Relaxed structures: Ba2LaNbO6

The amount of Sn in Ba2LaNbO6 was varied, by putting it in place of one Nb atom in cells of 60 and 40 atoms. In each cell the atoms and the lattice relaxed.

Sn substituting for Nb in Ba2LaNbO6 (C2/m), 16.7% Sn, spin-polarized, relaxed in r2SCAN:
{"group": "C2/m", "cell": {"a": 10.537, "b": 18.3, "c": 10.69, "beta": 108.79}, "sites": [["Ba", "4i", 0.1261, 0, 0.8756], ["Ba", "4i", 0.1304, 0.5, 0.3822], ["Ba", "8j", 0.1271, 0.1651, 0.382], ["Ba", "8j", 0.1272, 0.3332, 0.8793], ["La", "4i", 0.2487, 0.5, 0.7512], ["La", "8j", 0.2498, 0.333, 0.2497], ["Nb", "2b", 0, 0.5, 0], ["Nb", "4g", 0, 0.1666, 0], ["Nb", "4h", 0, 0.3332, 0.5], ["O", "4i", 0.0733, 0.5, 0.8489], ["O", "4i", 0.0852, 0, 0.3494], ["O", "8j", 0.0751, 0.1676, 0.8499], ["O", "8j", 0.0772, 0.3335, 0.3512], ["O", "8j", 0.1318, 0.4103, 0.593], ["O", "8j", 0.1329, 0.0898, 0.091], ["O", "8j", 0.133, 0.2568, 0.5923], ["O", "8j", 0.1332, 0.4228, 0.0901], ["O", "8j", 0.1333, 0.2438, 0.0901], ["O", "8j", 0.135, 0.0796, 0.5993], ["Sn", "2c", 0, 0, 0.5]]}

Sn substituting for Nb in Ba2LaNbO6 (C2/m), 16.7% Sn, spin-polarized, relaxed in PBEsol:
{"group": "C2/m", "cell": {"a": 10.439, "b": 18.145, "c": 10.628, "beta": 108.72}, "sites": [["Ba", "4i", 0.127, 0, 0.8765], ["Ba", "4i", 0.1308, 0.5, 0.3836], ["Ba", "8j", 0.1279, 0.165, 0.3828], ["Ba", "8j", 0.128, 0.333, 0.8804], ["La", "4i", 0.2484, 0.5, 0.7514], ["La", "8j", 0.2495, 0.3329, 0.2495], ["Nb", "2b", 0, 0.5, 0], ["Nb", "4g", 0, 0.1664, 0], ["Nb", "4h", 0, 0.3331, 0.5], ["O", "4i", 0.0704, 0.5, 0.846], ["O", "4i", 0.0837, 0, 0.3463], ["O", "8j", 0.0728, 0.168, 0.8473], ["O", "8j", 0.0744, 0.3334, 0.3483], ["O", "8j", 0.1335, 0.4107, 0.5915], ["O", "8j", 0.1348, 0.0895, 0.0891], ["O", "8j", 0.1351, 0.4224, 0.0883], ["O", "8j", 0.1353, 0.2564, 0.5903], ["O", "8j", 0.1353, 0.2442, 0.0886], ["O", "8j", 0.1374, 0.0802, 0.5983], ["Sn", "2c", 0, 0, 0.5]]}

Sn substituting for Nb in Ba2LaNbO6 (C2/m), 25% Sn, spin-polarized, relaxed in r2SCAN:
{"group": "C2/m", "cell": {"a": 12.351, "b": 12.2, "c": 10.556, "beta": 125.07}, "sites": [["Ba", "4i", 0.1179, 0, 0.2463], ["Ba", "4i", 0.1235, 0.5, 0.2501], ["Ba", "8j", 0.1199, 0.2489, 0.7473], ["La", "4f", 0.25, 0.25, 0.5], ["La", "4i", 0.2487, 0.5, 0.9978], ["Nb", "2d", 0, 0.5, 0.5], ["Nb", "4g", 0, 0.2506, 0], ["O", "4i", 0.1495, 0, 0.7348], ["O", "4i", 0.1511, 0.5, 0.7247], ["O", "8j", 0.0906, 0.3846, 0.4573], ["O", "8j", 0.0908, 0.3657, 0.9577], ["O", "8j", 0.0935, 0.1349, 0.9618], ["O", "8j", 0.0983, 0.1189, 0.4623], ["O", "8j", 0.149, 0.2498, 0.2254], ["Sn", "2c", 0, 0, 0.5]]}

Sn substituting for Nb in Ba2LaNbO6 (C2/m), 25% Sn, spin-polarized, relaxed in PBEsol:
{"group": "C2/m", "cell": {"a": 12.276, "b": 12.101, "c": 10.454, "beta": 124.93}, "sites": [["Ba", "4i", 0.1163, 0, 0.246], ["Ba", "4i", 0.1226, 0.5, 0.2501], ["Ba", "8j", 0.1185, 0.2483, 0.7465], ["La", "4f", 0.25, 0.25, 0.5], ["La", "4i", 0.2482, 0.5, 0.9968], ["Nb", "2d", 0, 0.5, 0.5], ["Nb", "4g", 0, 0.2506, 0], ["O", "4i", 0.1536, 0, 0.7369], ["O", "4i", 0.154, 0.5, 0.7245], ["O", "8j", 0.0885, 0.3841, 0.4532], ["O", "8j", 0.0887, 0.3663, 0.9535], ["O", "8j", 0.0918, 0.1343, 0.9581], ["O", "8j", 0.0968, 0.1199, 0.4587], ["O", "8j", 0.1517, 0.2497, 0.2254], ["Sn", "2c", 0, 0, 0.5]]}
